Relaxed structures: HfTi3Cu2

Films of HfTi3Cu2 with (110) faces were cut to different thicknesses. Each has the bulk's composition, and bare surfaces. The in-plane lattice was held at the bulk's, and all atoms relaxed.

HfTi3Cu2 (P4mm), relaxed in PBEsol:
{"group": "P4mm", "cell": {"a": 2.982, "c": 10.55}, "sites": [["Cu", "1a", 0, 0, 0.655], ["Cu", "1b", 0.5, 0.5, 0.182], ["Hf", "1a", 0, 0, 0.0018], ["Ti", "1a", 0, 0, 0.3304], ["Ti", "1b", 0.5, 0.5, 0.5008], ["Ti", "1b", 0.5, 0.5, 0.8109]]}

The (110) surface of HfTi3Cu2 (P4mm), 4.2 Å film, relaxed in r2SCAN:
12
Lattice="10.6672 0 0 0 4.2454 0 0 0 15.1085" pbc="T T F"
Hf 0.004 2.123 6.498
Ti 2.031 0 6.643
Ti 5.232 0 6.624
Cu 3.657 2.123 6.588
Ti 7.103 2.123 6.636
Cu 8.847 0 6.762
Cu 8.847 2.123 8.346
Cu 3.657 0 8.521
Ti 7.103 0 8.472
Ti 2.031 2.123 8.465
Ti 5.232 2.123 8.485
Hf 0.004 0 8.611

The (110) surface of HfTi3Cu2 (P4mm), 4.2 Å film, relaxed in PBEsol:
12
Lattice="10.5501 0 0 0 4.2171 0 0 0 15.1085" pbc="T T F"
Cu 3.583 2.109 6.26
Hf 0.097 2.109 6.506
Ti 6.95 2.109 6.636
Ti 2.139 0 6.704
Ti 5.038 0 6.712
Cu 8.77 0 6.812
Cu 8.77 2.109 8.297
Ti 2.139 2.109 8.405
Ti 5.038 2.109 8.396
Ti 6.95 0 8.473
Hf 0.097 0 8.603
Cu 3.583 0 8.849

The (110) surface of HfTi3Cu2 (P4mm), 6.3 Å film, relaxed in r2SCAN:
18
Lattice="10.6672 0 0 0 4.2454 0 0 0 17.2171" pbc="T T F"
Hf 10.562 2.123 6.417
Ti 2.049 0 6.64
Ti 5.28 0 6.568
Cu 8.758 0 6.629
Ti 7.235 2.123 6.593
Cu 3.666 2.123 6.694
Cu 3.721 0 8.609
Ti 7.135 0 8.609
Hf 10.596 0 8.609
Ti 1.91 2.123 8.609
Ti 5.328 2.123 8.609
Cu 8.83 2.123 8.609
Cu 3.666 2.123 10.523
Ti 2.049 0 10.577
Ti 5.28 0 10.649
Cu 8.758 0 10.589
Ti 7.235 2.123 10.624
Hf 10.562 2.123 10.8

The (110) surface of HfTi3Cu2 (P4mm), 6.3 Å film, relaxed in PBEsol:
18
Lattice="10.5501 0 0 0 4.2171 0 0 0 17.2171" pbc="T T F"
Hf 10.457 2.109 6.434
Ti 5.231 0 6.558
Cu 8.648 0 6.644
Ti 7.136 2.109 6.599
Ti 2.028 0 6.654
Cu 3.635 2.109 6.692
Cu 3.709 0 8.609
Ti 7.032 0 8.609
Hf 10.484 0 8.609
Ti 1.901 2.109 8.609
Ti 5.273 2.109 8.609
Cu 8.718 2.109 8.609
Cu 3.635 2.109 10.525
Ti 2.028 0 10.563
Cu 8.648 0 10.573
Ti 7.136 2.109 10.618
Ti 5.231 0 10.66
Hf 10.457 2.109 10.783

The (110) surface of HfTi3Cu2 (P4mm), 8.4 Å film, relaxed in r2SCAN:
24
Lattice="10.6672 0 0 0 4.2454 0 0 0 19.3256" pbc="T T F"
Hf 10.569 2.123 6.363
Ti 2.081 0 6.527
Cu 8.743 0 6.611
Ti 7.172 2.123 6.622
Cu 3.716 2.123 6.684
Ti 5.258 0 6.756
Hf 0.002 0 8.52
Ti 1.928 2.123 8.503
Cu 8.888 2.123 8.457
Cu 3.497 0 8.636
Ti 7.225 0 8.64
Ti 5.333 2.123 8.676
Ti 5.333 0 10.65
Cu 3.497 2.123 10.689
Ti 7.225 2.123 10.685
Ti 1.928 0 10.823
Hf 0.002 2.123 10.806
Cu 8.888 0 10.869
Cu 3.716 0 12.641
Ti 5.258 2.123 12.57
Ti 7.172 0 12.703
Cu 8.743 2.123 12.715
Ti 2.081 2.123 12.799
Hf 10.569 0 12.962

The (110) surface of HfTi3Cu2 (P4mm), 8.4 Å film, relaxed in PBEsol:
24
Lattice="10.5501 0 0 0 4.2171 0 0 0 19.3256" pbc="T T F"
Hf 10.457 2.109 6.39
Ti 2.06 0 6.534
Cu 8.636 0 6.639
Cu 3.684 2.109 6.679
Ti 7.087 2.109 6.651
Ti 5.212 0 6.751
Hf 0.015 0 8.526
Ti 1.916 2.109 8.501
Cu 8.788 2.109 8.522
Ti 7.123 0 8.648
Cu 3.465 0 8.659
Ti 5.263 2.109 8.672
Ti 5.263 0 10.653
Cu 3.465 2.109 10.667
Ti 7.123 2.109 10.677
Ti 1.916 0 10.825
Cu 8.788 0 10.804
Hf 0.015 2.109 10.8
Cu 3.684 0 12.647
Ti 5.212 2.109 12.575
Ti 7.087 0 12.675
Cu 8.636 2.109 12.687
Ti 2.06 2.109 12.791
Hf 10.457 0 12.935
